Relaxed structures: LuAl2Si2

Biaxial strain was applied to LuAl2Si2 in the (0001) plane. Positive strain is tensile. The atoms and the rest of the lattice relaxed, so that the only stress is the imposed one.

LuAl2Si2 (P-3m1), relaxed in r2SCAN (our DFT code):
{"group": "P-3m1", "cell": {"a": 4.163, "c": 6.399}, "sites": [["Al", "2d", "1/3", "2/3", 0.3528], ["Lu", "1a", 0, 0, 0], ["Si", "2d", "1/3", "2/3", 0.7462]]}

LuAl2Si2 (P-3m1), relaxed in PBEsol (our DFT code):
{"group": "P-3m1", "cell": {"a": 4.163, "c": 6.293}, "sites": [["Al", "2d", "1/3", "2/3", 0.3501], ["Lu", "1a", 0, 0, 0], ["Si", "2d", "1/3", "2/3", 0.7503]]}

LuAl2Si2 (P-3m1), relaxed in PBEsol+D3 (GPAW):
{"group": "P-3m1", "cell": {"a": 4.141, "c": 6.253}, "sites": [["Al", "2d", "1/3", "2/3", 0.3513], ["Lu", "1a", 0, 0, 0], ["Si", "2d", "1/3", "2/3", 0.7513]]}

LuAl2Si2 (P-3m1), relaxed in r2SCAN+SOC (our DFT code):
{"group": "P-3m1", "cell": {"a": 4.162, "c": 6.393}, "sites": [["Al", "2d", "1/3", "2/3", 0.3527], ["Lu", "1a", 0, 0, 0], ["Si", "2d", "1/3", "2/3", 0.7465]]}

LuAl2Si2 (P-3m1), relaxed in mBEEF (VASP):
{"group": "P-3m1", "cell": {"a": 4.18, "c": 6.317}, "sites": [["Al", "2d", "1/3", "2/3", 0.3476], ["Lu", "1a", 0, 0, 0], ["Si", "2d", "1/3", "2/3", 0.7448]]}

LuAl2Si2 (P-3m1), relaxed in HSE06 (our DFT code):
{"group": "P-3m1", "cell": {"a": 4.177, "c": 6.409}, "sites": [["Al", "2d", "1/3", "2/3", 0.3525], ["Lu", "1a", 0, 0, 0], ["Si", "2d", "1/3", "2/3", 0.7454]]}

LuAl2Si2 (P-3m1), relaxed in rev-vdW-DF2 (CP2K):
{"group": "P-3m1", "cell": {"a": 4.182, "c": 6.354}, "sites": [["Al", "2d", "1/3", "2/3", 0.3503], ["Lu", "1a", 0, 0, 0], ["Si", "2d", "1/3", "2/3", 0.7486]]}

LuAl2Si2 (P-3m1), -1.6% biaxial strain in the (0001) plane, relaxed in r2SCAN (our DFT code):
{"group": "P-3m1", "cell": {"a": 4.097, "c": 6.475}, "sites": [["Al", "2d", "1/3", "2/3", 0.3569], ["Lu", "1a", 0, 0, 0], ["Si", "2d", "1/3", "2/3", 0.7468]]}

LuAl2Si2 (P-3m1), -1.6% biaxial strain in the (0001) plane, relaxed in PBEsol (our DFT code):
{"group": "P-3m1", "cell": {"a": 4.096, "c": 6.375}, "sites": [["Al", "2d", "1/3", "2/3", 0.3546], ["Lu", "1a", 0, 0, 0], ["Si", "2d", "1/3", "2/3", 0.7509]]}

LuAl2Si2 (P-3m1), -1.6% biaxial strain in the (0001) plane, relaxed in PBEsol+D3 (GPAW):
{"group": "P-3m1", "cell": {"a": 4.074, "c": 6.335}, "sites": [["Al", "2d", "1/3", "2/3", 0.3559], ["Lu", "1a", 0, 0, 0], ["Si", "2d", "1/3", "2/3", 0.7519]]}

LuAl2Si2 (P-3m1), -1.6% biaxial strain in the (0001) plane, relaxed in r2SCAN+SOC (our DFT code):
{"group": "P-3m1", "cell": {"a": 4.095, "c": 6.469}, "sites": [["Al", "2d", "1/3", "2/3", 0.3567], ["Lu", "1a", 0, 0, 0], ["Si", "2d", "1/3", "2/3", 0.7471]]}

LuAl2Si2 (P-3m1), -1.6% biaxial strain in the (0001) plane, relaxed in mBEEF (VASP):
{"group": "P-3m1", "cell": {"a": 4.113, "c": 6.373}, "sites": [["Al", "2d", "1/3", "2/3", 0.3516], ["Lu", "1a", 0, 0, 0], ["Si", "2d", "1/3", "2/3", 0.7454]]}

LuAl2Si2 (P-3m1), -1.6% biaxial strain in the (0001) plane, relaxed in HSE06 (our DFT code):
{"group": "P-3m1", "cell": {"a": 4.11, "c": 6.49}, "sites": [["Al", "2d", "1/3", "2/3", 0.3562], ["Lu", "1a", 0, 0, 0], ["Si", "2d", "1/3", "2/3", 0.7459]]}

LuAl2Si2 (P-3m1), -0.8% biaxial strain in the (0001) plane, relaxed in r2SCAN (our DFT code):
{"group": "P-3m1", "cell": {"a": 4.13, "c": 6.436}, "sites": [["Al", "2d", "1/3", "2/3", 0.3549], ["Lu", "1a", 0, 0, 0], ["Si", "2d", "1/3", "2/3", 0.7465]]}

LuAl2Si2 (P-3m1), -0.8% biaxial strain in the (0001) plane, relaxed in PBEsol (our DFT code):
{"group": "P-3m1", "cell": {"a": 4.129, "c": 6.334}, "sites": [["Al", "2d", "1/3", "2/3", 0.3524], ["Lu", "1a", 0, 0, 0], ["Si", "2d", "1/3", "2/3", 0.7506]]}

LuAl2Si2 (P-3m1), -0.8% biaxial strain in the (0001) plane, relaxed in PBEsol+D3 (GPAW):
{"group": "P-3m1", "cell": {"a": 4.108, "c": 6.293}, "sites": [["Al", "2d", "1/3", "2/3", 0.3536], ["Lu", "1a", 0, 0, 0], ["Si", "2d", "1/3", "2/3", 0.7516]]}

LuAl2Si2 (P-3m1), -0.8% biaxial strain in the (0001) plane, relaxed in r2SCAN+SOC (our DFT code):
{"group": "P-3m1", "cell": {"a": 4.129, "c": 6.429}, "sites": [["Al", "2d", "1/3", "2/3", 0.3547], ["Lu", "1a", 0, 0, 0], ["Si", "2d", "1/3", "2/3", 0.7468]]}

LuAl2Si2 (P-3m1), -0.8% biaxial strain in the (0001) plane, relaxed in mBEEF (VASP):
{"group": "P-3m1", "cell": {"a": 4.146, "c": 6.348}, "sites": [["Al", "2d", "1/3", "2/3", 0.3496], ["Lu", "1a", 0, 0, 0], ["Si", "2d", "1/3", "2/3", 0.7451]]}

LuAl2Si2 (P-3m1), -0.8% biaxial strain in the (0001) plane, relaxed in HSE06 (our DFT code):
{"group": "P-3m1", "cell": {"a": 4.144, "c": 6.447}, "sites": [["Al", "2d", "1/3", "2/3", 0.3544], ["Lu", "1a", 0, 0, 0], ["Si", "2d", "1/3", "2/3", 0.7456]]}

LuAl2Si2 (P-3m1), +0.8% biaxial strain in the (0001) plane, relaxed in r2SCAN (our DFT code):
{"group": "P-3m1", "cell": {"a": 4.197, "c": 6.362}, "sites": [["Al", "2d", "1/3", "2/3", 0.3508], ["Lu", "1a", 0, 0, 0], ["Si", "2d", "1/3", "2/3", 0.746]]}

LuAl2Si2 (P-3m1), +0.8% biaxial strain in the (0001) plane, relaxed in PBEsol (our DFT code):
{"group": "P-3m1", "cell": {"a": 4.196, "c": 6.253}, "sites": [["Al", "2d", "1/3", "2/3", 0.3477], ["Lu", "1a", 0, 0, 0], ["Si", "2d", "1/3", "2/3", 0.7501]]}

LuAl2Si2 (P-3m1), +0.8% biaxial strain in the (0001) plane, relaxed in PBEsol+D3 (GPAW):
{"group": "P-3m1", "cell": {"a": 4.174, "c": 6.213}, "sites": [["Al", "2d", "1/3", "2/3", 0.3489], ["Lu", "1a", 0, 0, 0], ["Si", "2d", "1/3", "2/3", 0.7511]]}

LuAl2Si2 (P-3m1), +0.8% biaxial strain in the (0001) plane, relaxed in r2SCAN+SOC (our DFT code):
{"group": "P-3m1", "cell": {"a": 4.195, "c": 6.356}, "sites": [["Al", "2d", "1/3", "2/3", 0.3507], ["Lu", "1a", 0, 0, 0], ["Si", "2d", "1/3", "2/3", 0.7462]]}

LuAl2Si2 (P-3m1), +0.8% biaxial strain in the (0001) plane, relaxed in mBEEF (VASP):
{"group": "P-3m1", "cell": {"a": 4.213, "c": 6.289}, "sites": [["Al", "2d", "1/3", "2/3", 0.3454], ["Lu", "1a", 0, 0, 0], ["Si", "2d", "1/3", "2/3", 0.7443]]}

LuAl2Si2 (P-3m1), +0.8% biaxial strain in the (0001) plane, relaxed in HSE06 (our DFT code):
{"group": "P-3m1", "cell": {"a": 4.21, "c": 6.371}, "sites": [["Al", "2d", "1/3", "2/3", 0.3506], ["Lu", "1a", 0, 0, 0], ["Si", "2d", "1/3", "2/3", 0.7452]]}

LuAl2Si2 (P-3m1), +1.6% biaxial strain in the (0001) plane, relaxed in r2SCAN (our DFT code):
{"group": "P-3m1", "cell": {"a": 4.23, "c": 6.325}, "sites": [["Al", "2d", "1/3", "2/3", 0.3487], ["Lu", "1a", 0, 0, 0], ["Si", "2d", "1/3", "2/3", 0.7457]]}

LuAl2Si2 (P-3m1), +1.6% biaxial strain in the (0001) plane, relaxed in PBEsol (our DFT code):
{"group": "P-3m1", "cell": {"a": 4.229, "c": 6.213}, "sites": [["Al", "2d", "1/3", "2/3", 0.3452], ["Lu", "1a", 0, 0, 0], ["Si", "2d", "1/3", "2/3", 0.7498]]}

LuAl2Si2 (P-3m1), +1.6% biaxial strain in the (0001) plane, relaxed in PBEsol+D3 (GPAW):
{"group": "P-3m1", "cell": {"a": 4.207, "c": 6.173}, "sites": [["Al", "2d", "1/3", "2/3", 0.3464], ["Lu", "1a", 0, 0, 0], ["Si", "2d", "1/3", "2/3", 0.7508]]}

LuAl2Si2 (P-3m1), +1.6% biaxial strain in the (0001) plane, relaxed in r2SCAN+SOC (our DFT code):
{"group": "P-3m1", "cell": {"a": 4.228, "c": 6.319}, "sites": [["Al", "2d", "1/3", "2/3", 0.3485], ["Lu", "1a", 0, 0, 0], ["Si", "2d", "1/3", "2/3", 0.7459]]}

LuAl2Si2 (P-3m1), +1.6% biaxial strain in the (0001) plane, relaxed in mBEEF (VASP):
{"group": "P-3m1", "cell": {"a": 4.247, "c": 6.259}, "sites": [["Al", "2d", "1/3", "2/3", 0.3433], ["Lu", "1a", 0, 0, 0], ["Si", "2d", "1/3", "2/3", 0.7436]]}

LuAl2Si2 (P-3m1), +1.6% biaxial strain in the (0001) plane, relaxed in HSE06 (our DFT code):
{"group": "P-3m1", "cell": {"a": 4.244, "c": 6.333}, "sites": [["Al", "2d", "1/3", "2/3", 0.3487], ["Lu", "1a", 0, 0, 0], ["Si", "2d", "1/3", "2/3", 0.745]]}

LuAl2Si2 (P-3m1), +1.6% biaxial strain in the (0001) plane, relaxed in rev-vdW-DF2 (CP2K):
{"group": "P-3m1", "cell": {"a": 4.249, "c": 6.277}, "sites": [["Al", "2d", "1/3", "2/3", 0.3457], ["Lu", "1a", 0, 0, 0], ["Si", "2d", "1/3", "2/3", 0.7479]]}

LuAl2Si2 (P-3m1), +1.6% biaxial strain in the (0001) plane, other dimensions held, relaxed in r2SCAN (our DFT code):
{"group": "P-3m1", "cell": {"a": 4.23, "c": 6.399}, "sites": [["Al", "2d", "1/3", "2/3", 0.3504], ["Lu", "1a", 0, 0, 0], ["Si", "2d", "1/3", "2/3", 0.745]]}

LuAl2Si2 (P-3m1), +1.6% biaxial strain in the (0001) plane, other dimensions held, relaxed in PBEsol (our DFT code):
{"group": "P-3m1", "cell": {"a": 4.229, "c": 6.293}, "sites": [["Al", "2d", "1/3", "2/3", 0.3473], ["Lu", "1a", 0, 0, 0], ["Si", "2d", "1/3", "2/3", 0.749]]}

LuAl2Si2 (P-3m1), +1.6% biaxial strain in the (0001) plane, other dimensions held, relaxed in PBEsol+D3 (GPAW):
{"group": "P-3m1", "cell": {"a": 4.207, "c": 6.253}, "sites": [["Al", "2d", "1/3", "2/3", 0.3485], ["Lu", "1a", 0, 0, 0], ["Si", "2d", "1/3", "2/3", 0.75]]}

LuAl2Si2 (P-3m1), +1.6% biaxial strain in the (0001) plane, other dimensions held, relaxed in r2SCAN+SOC (our DFT code):
{"group": "P-3m1", "cell": {"a": 4.228, "c": 6.393}, "sites": [["Al", "2d", "1/3", "2/3", 0.3503], ["Lu", "1a", 0, 0, 0], ["Si", "2d", "1/3", "2/3", 0.7453]]}

LuAl2Si2 (P-3m1), +1.6% biaxial strain in the (0001) plane, other dimensions held, relaxed in mBEEF (VASP):
{"group": "P-3m1", "cell": {"a": 4.247, "c": 6.317}, "sites": [["Al", "2d", "1/3", "2/3", 0.3449], ["Lu", "1a", 0, 0, 0], ["Si", "2d", "1/3", "2/3", 0.7431]]}

LuAl2Si2 (P-3m1), +1.6% biaxial strain in the (0001) plane, other dimensions held, relaxed in HSE06 (our DFT code):
{"group": "P-3m1", "cell": {"a": 4.244, "c": 6.409}, "sites": [["Al", "2d", "1/3", "2/3", 0.3503], ["Lu", "1a", 0, 0, 0], ["Si", "2d", "1/3", "2/3", 0.7442]]}
